Relaxed structures: V2TiReS8

The V and Re atoms of V2TiReS8 were arranged in different patterns on the sites that they share. All patterns used one cell of 24 atoms with 6 of these sites, and the atoms and the lattice relaxed.

V2TiReS8 (Pmm2), Pmm2 order with 57% unlike pairs, spin-polarized, relaxed in r2SCAN+D3(BJ):
{"group": "Pmm2", "cell": {"a": 3.172, "b": 12.049, "c": 5.522}, "sites": [["Re", "1c", 0.5, 0, 0.8348], ["S", "2g", 0, 0.1241, 0.6623], ["S", "2g", 0, 0.3774, 0.3269], ["S", "2h", 0.5, 0.1235, 0.1698], ["S", "2h", 0.5, 0.3734, 0.8385], ["Ti", "1b", 0, 0.5, 0.6742], ["V", "1a", 0, 0, 0.3328], ["V", "1d", 0.5, 0.5, 0.1632]]}

V2TiReS8 (Pmm2), Pmm2 order with 57% unlike pairs, spin-polarized, relaxed in rVV10:
{"group": "Pmm2", "cell": {"a": 3.218, "b": 12.147, "c": 5.6}, "sites": [["Re", "1c", 0.5, 0, 0.8354], ["S", "2g", 0, 0.1252, 0.6625], ["S", "2g", 0, 0.3767, 0.3265], ["S", "2h", 0.5, 0.1244, 0.1704], ["S", "2h", 0.5, 0.3731, 0.8384], ["Ti", "1b", 0, 0.5, 0.6726], ["V", "1a", 0, 0, 0.3329], ["V", "1d", 0.5, 0.5, 0.1636]]}

V2TiReS8 (Amm2), relaxed in rVV10:
{"group": "Amm2", "cell": {"a": 12.129, "b": 6.434, "c": 11.187}, "sites": [["Re", "2a", 0, 0, 0.3335], ["Re", "2b", 0.5, 0, 0.1689], ["S", "4c", 0.1226, 0, 0.1644], ["S", "4c", 0.1248, 0, 0.6667], ["S", "4c", 0.3704, 0, 0.3326], ["S", "4c", 0.3732, 0, 0.8299], ["S", "8f", 0.1227, 0.2461, 0.9181], ["S", "8f", 0.375, 0.2483, 0.5865], ["Ti", "4e", 0.5, 0.2491, 0.4126], ["V", "2a", 0, 0, 0.8287], ["V", "2b", 0.5, 0, 0.667], ["V", "4d", 0, 0.2429, 0.5856]]}

V2TiReS8 (Pm), relaxed in rVV10:
{"group": "Pm", "cell": {"a": 6.434, "b": 12.133, "c": 6.452, "beta": 119.91}, "sites": [["Re", "1a", 0.8337, 0, 0.6669], ["Re", "1b", 0.1685, 0.5, 0.8374], ["S", "2c", 0.1671, 0.1248, 0.3339], ["S", "2c", 0.1721, 0.1226, 0.8362], ["S", "2c", 0.3323, 0.3706, 0.1651], ["S", "2c", 0.3377, 0.375, 0.6726], ["S", "2c", 0.6647, 0.1227, 0.8362], ["S", "2c", 0.6649, 0.1227, 0.3291], ["S", "2c", 0.8295, 0.3732, 0.1596], ["S", "2c", 0.8345, 0.3749, 0.6727], ["Ti", "1b", 0.1628, 0.5, 0.3248], ["Ti", "1b", 0.6612, 0.5, 0.3248], ["V", "1a", 0.3292, 0, 0.6578], ["V", "1a", 0.3293, 0, 0.1718], ["V", "1a", 0.8431, 0, 0.1717], ["V", "1b", 0.6665, 0.5, 0.8337]]}

V2TiReS8 (Pmm2), Pmm2 order with 0% unlike pairs, spin-polarized, relaxed in r2SCAN+D3(BJ):
{"group": "Pmm2", "cell": {"a": 3.174, "b": 12.086, "c": 5.554}, "sites": [["Re", "1b", 0, 0.5, 0.1622], ["S", "2g", 0, 0.1218, 0.1667], ["S", "2g", 0, 0.3727, 0.8363], ["S", "2h", 0.5, 0.1219, 0.6665], ["S", "2h", 0.5, 0.3758, 0.3277], ["Ti", "1d", 0.5, 0.5, 0.6758], ["V", "1a", 0, 0, 0.8336], ["V", "1c", 0.5, 0, 0.334]]}

V2TiReS8 (Pmm2), Pmm2 order with 0% unlike pairs, spin-polarized, relaxed in rVV10:
{"group": "Pmm2", "cell": {"a": 3.218, "b": 12.142, "c": 5.629}, "sites": [["Re", "1b", 0, 0.5, 0.1619], ["S", "2g", 0, 0.1227, 0.167], ["S", "2g", 0, 0.3715, 0.8352], ["S", "2h", 0.5, 0.1226, 0.6667], ["S", "2h", 0.5, 0.3744, 0.3282], ["Ti", "1d", 0.5, 0.5, 0.6755], ["V", "1a", 0, 0, 0.8341], ["V", "1c", 0.5, 0, 0.3343]]}
